Crystal record: MgPbHfTiO6 (F-43m)

MgPbHfTiO6 was built from Ba2HfTiO6 (I4mm; itself made from BaTiO3 by substitution) by replacing 50% of the Ba by Sr in an ordered pattern, then replacing Sr by Mg, then replacing Ba by Pb.

Method
Structure relaxed by PBEsol in the program GPAW. Also run on that structure: the hybrid HSE06 (VASP). Relaxed separately: the machine-learned potential MACE-MPA-0+D3(BJ).

Computing times, on virtual CPUs of a shared server
Method | k-points | One run
PBEsol (GPAW) | 6×6×6 | 4.9 min on 4 CPUs
r2SCAN (VASP) | 6×6×6 | not given
HSE06 (VASP) | 3×3×3 | not given
MACE-MPA-0+D3(BJ) | n/a | under 1 s on 1 CPU
One run is the wall time to compute the 10-atom cell from scratch, at fixed geometry with those k-points, plus any analysis of its bands, orbitals and charges, which differs between methods.

A machine-learned potential finds that this structure, once disturbed, distorts and gains at least 185 meV per atom. Spin-orbit coupling is left out of the properties listed below, though the crystal holds Pb.

Structure
Cubic, F-43m (No. 216), with a = 7.958 Å
O 24f (0, 0, 0.257)
Ti 4b (0, 0, 1/2)
Mg 4d (1/4, 1/4, 3/4)
Pb 4c (1/4, 1/4, 1/4)
Hf 4a (0, 0, 0)

Hf has 6 O at 2.05 Å; Ti has 6 O at 1.93 Å.

Properties
Property | Method and value
Band gap (eV) | PBEsol gives 1.79, HSE06 gives 3.11
Formation energy (eV/atom) | PBEsol gives −2.502, MACE-MPA-0+D3(BJ) gives −2.683
Volume per atom (Å³) | PBEsol gives 12.60, MACE-MPA-0+D3(BJ) gives 12.68
Harmonic-mean electron mass (m_e) | PBEsol gives 0.453
Highest TO phonon at Γ (cm⁻¹) | MACE-MPA-0+D3(BJ) gives 874

In PBEsol the gap is direct; the valence edge is mainly O p; the conduction edge is mainly Mg s.

Stability
At 0 K, local-orbital AM05 in the program SIESTA finds it unstable, with imaginary vibration at the zone centre (down to 254i cm⁻¹).